Relaxed structures: TaMoN2

Films of TaMoN2 with (11-20) faces were cut to different thicknesses. Each has the bulk's composition, and bare surfaces. Indices refer to the conventional cell of the ordered crystal (P63/mmc). The in-plane lattice was held at the bulk's, and all atoms relaxed.

TaMoN2 (P63/mmc), relaxed in PBE (VASP):
{"group": "P6_3/mmc", "cell": {"a": 2.911, "c": 11.498}, "sites": [["Mo", "2a", 0, 0, 0], ["N", "4f", "1/3", "2/3", 0.1266], ["Ta", "2b", 0, 0, 0.25]]}

The (11-20) surface of TaMoN2 (P63/mmc), 4.4 Å film, relaxed in PBE (VASP):
24
Lattice="11.4939 0 0 0 5.0413 0 0 0 15.9058" pbc="T T F"
N 7.149 0.955 6.602
N 10.092 0.955 6.602
Ta 8.62 2.36 6.557
Ta 2.873 2.682 6.557
N 1.402 4.086 6.602
N 4.345 4.086 6.602
Mo 0 2.521 6.707
Mo 5.747 2.521 6.707
Mo 0 0 7.953
Mo 5.747 0 7.953
Ta 8.62 0.046 7.953
N 1.523 1.639 7.953
N 4.224 1.639 7.953
N 7.27 3.402 7.953
N 9.971 3.402 7.953
Ta 2.873 4.995 7.953
Mo 0 2.521 9.198
Mo 5.747 2.521 9.198
N 7.149 0.955 9.304
N 10.092 0.955 9.304
Ta 8.62 2.36 9.348
Ta 2.873 2.682 9.348
N 1.402 4.086 9.304
N 4.345 4.086 9.304

The (11-20) surface of TaMoN2 (P63/mmc), 5.8 Å film, relaxed in PBE (VASP):
32
Lattice="11.4939 0 0 0 5.0413 0 0 0 17.3587" pbc="T T F"
Ta 8.62 2.42 6.542
Ta 2.873 2.621 6.542
N 7.132 0.992 6.619
N 10.109 0.992 6.619
N 1.385 4.05 6.619
N 4.362 4.05 6.619
Mo 0 2.521 6.949
Mo 5.747 2.521 6.949
Mo 0 0 7.784
Mo 5.747 0 7.784
N 1.587 1.539 7.813
N 4.16 1.539 7.813
N 7.334 3.503 7.813
N 9.907 3.503 7.813
Ta 8.62 0.124 7.934
Ta 2.873 4.918 7.934
Ta 2.873 2.397 9.425
Ta 8.62 2.644 9.425
N 7.334 0.982 9.546
N 9.907 0.982 9.546
N 1.587 4.059 9.546
N 4.16 4.059 9.546
Mo 0 2.521 9.575
Mo 5.747 2.521 9.575
Mo 0 0 10.409
Mo 5.747 0 10.409
N 1.385 1.529 10.739
N 4.362 1.529 10.739
N 7.132 3.512 10.739
N 10.109 3.512 10.739
Ta 2.873 0.1 10.817
Ta 8.62 4.941 10.817

The (11-20) surface of TaMoN2 (P63/mmc), 7.3 Å film, relaxed in PBE (VASP):
40
Lattice="11.4939 0 0 0 5.0413 0 0 0 18.8116" pbc="T T F"
Ta 8.62 2.385 6.537
Ta 2.873 2.657 6.537
N 7.146 0.967 6.606
N 10.094 0.967 6.606
N 1.4 4.074 6.606
N 4.347 4.074 6.606
Mo 0 2.521 6.78
Mo 5.747 2.521 6.78
Mo 0 0 7.914
Mo 5.747 0 7.914
Ta 8.62 0.043 7.903
N 1.496 1.631 7.912
N 4.251 1.631 7.912
N 7.243 3.411 7.912
N 9.998 3.411 7.912
Ta 2.873 4.999 7.903
N 7.239 0.853 9.406
N 10.002 0.853 9.406
Mo 0 2.521 9.406
Ta 2.873 2.511 9.406
Mo 5.747 2.521 9.406
Ta 8.62 2.53 9.406
N 1.492 4.188 9.406
N 4.255 4.188 9.406
Mo 0 0 10.897
Mo 5.747 0 10.897
Ta 8.62 0.043 10.909
N 1.496 1.631 10.899
N 4.251 1.631 10.899
N 7.243 3.411 10.899
N 9.998 3.411 10.899
Ta 2.873 4.999 10.909
Mo 0 2.521 12.032
Mo 5.747 2.521 12.032
N 7.146 0.967 12.206
N 10.094 0.967 12.206
N 1.4 4.074 12.206
N 4.347 4.074 12.206
Ta 8.62 2.385 12.274
Ta 2.873 2.657 12.274
